Relaxed structures: CoNiSi2

Films of CoNiSi2 were cut with (010) or (110) faces. Each has the bulk's composition, and bare surfaces. Indices refer to the conventional cell of the ordered crystal (Pmc21). The in-plane lattice was held at the bulk's, and all atoms relaxed.

CoNiSi2 (Pmc21), relaxed in PBEsol (VASP):
{"group": "Pmc2_1", "cell": {"a": 3.107, "b": 5.75, "c": 5.19}, "sites": [["Co", "2b", 0.5, 0.4426, 0.493], ["Ni", "2a", 0, 0.0572, 0.5043], ["Si", "2a", 0, 0.3291, 0.1855], ["Si", "2b", 0.5, 0.1854, 0.8172]]}

The (010) surface of CoNiSi2 (Pmc21), 11.5 Å film, relaxed in PBEsol (VASP):
16
Lattice="5.1906 0 0 0 3.107 0 0 0 23.8511" pbc="T T F"
Co 5.057 1.554 6.657
Si 3.583 0 7.188
Si 1.63 1.554 7.956
Ni 0.043 0 8.75
Ni 2.633 0 9.363
Si 4.255 1.554 10.12
Si 0.983 0 10.939
Co 2.578 1.554 11.6
Co 5.173 1.554 12.251
Si 3.579 0 12.912
Si 1.66 1.554 13.731
Ni 0.037 0 14.488
Ni 2.638 0 15.101
Si 4.226 1.554 15.895
Si 0.988 0 16.663
Co 2.461 1.554 17.194

The (110) surface of CoNiSi2 (Pmc21), 8.2 Å film, relaxed in PBEsol (VASP):
24
Lattice="5.1906 0 0 0 6.536 0 0 0 20.2428" pbc="T T F"
Si 3.54 3.168 6.739
Si 4.264 6.342 6.76
Ni 0 1.791 7.311
Co 2.574 5.06 7.316
Ni 2.665 1.208 7.533
Co 5.127 4.475 7.583
Si 1.595 3.142 8.199
Si 1.012 6.385 8.239
Si 4.232 1.263 9.298
Si 3.553 4.59 9.252
Ni 0.013 3.221 10.003
Co 2.569 6.493 10.017
Ni 2.608 2.642 10.24
Co 5.165 5.906 10.226
Si 1.636 4.6 10.944
Si 0.958 1.272 10.991
Si 4.19 2.721 12.043
Si 3.608 6.013 12.004
Co 2.532 1.388 12.66
Ni 0.069 4.655 12.709
Co 5.169 0.803 12.926
Ni 2.595 4.072 12.931
Si 0.945 2.695 13.504
Si 1.669 6.057 13.483
